Crystal record: AgNiPI (R3m)

This crystal was modelled from AgNiPBr (R3m; itself made from AgCrSe2 by substitution) by replacing Br by I.

How was it computed?
Structure relaxed by PBEsol in the program VASP. Relaxed separately: the machine-learned potential PET-OMat-S.

Computing times, on virtual CPUs of a shared server
Method | k-points | One run
PBEsol (VASP) | 13×13×13 | 2.7 min on 1 CPU
r2SCAN (VASP) | 13×13×13 | 15 min on 2 CPUs
PET-OMat-S | n/a | under 1 s on 1 CPU
One run is the wall time to compute the 4-atom cell from scratch, at fixed geometry with those k-points, plus any analysis of its bands, orbitals and charges, which differs between methods.

A machine-learned potential finds that this structure, once disturbed, distorts and gains at least 190 meV per atom. The density of states is a broadened average over interpolated bands, and can be 20% or more from the value at the Fermi level itself. The properties listed below are for a state with no moment on Ni. The formation energy's elemental references include the I2 molecule and orthorhombic P. The Fermi velocity is from interpolated bands, which at times puts it 10 to 20% too low.

Where are the atoms?
The crystal is trigonal (R3m). Its primitive cell in extended XYZ format, in Å:
4
Lattice="-3.515 0 0 1.7575 -3.0441 0 1.7575 1.0147 7.4496" pbc="T T T"
P 0 -2.029 1.364
Ni 0 0 0.38
I 0 0 5.955
Ag 0 -2.029 3.719

What does the calculation predict?
Property | PBEsol | PET-OMat-S
Formation energy (eV/atom) | 0.053 | 0.076
Volume per atom (Å³) | 19.93 | 21.07
Bulk modulus (GPa) | n/a | 60
Density of states at E_F (states/eV per atom) | 0.54 | n/a
Highest phonon at Γ (cm⁻¹) | n/a | 349
Mean Fermi velocity (10⁵ m/s) | 3.4 | n/a

It has no band gap in PBEsol.

What is known of its stability?
At 0 K, local-orbital PBEsol in the program SIESTA finds a vibration that is very soft or unstable. In PBEsol it is unstable against its elements.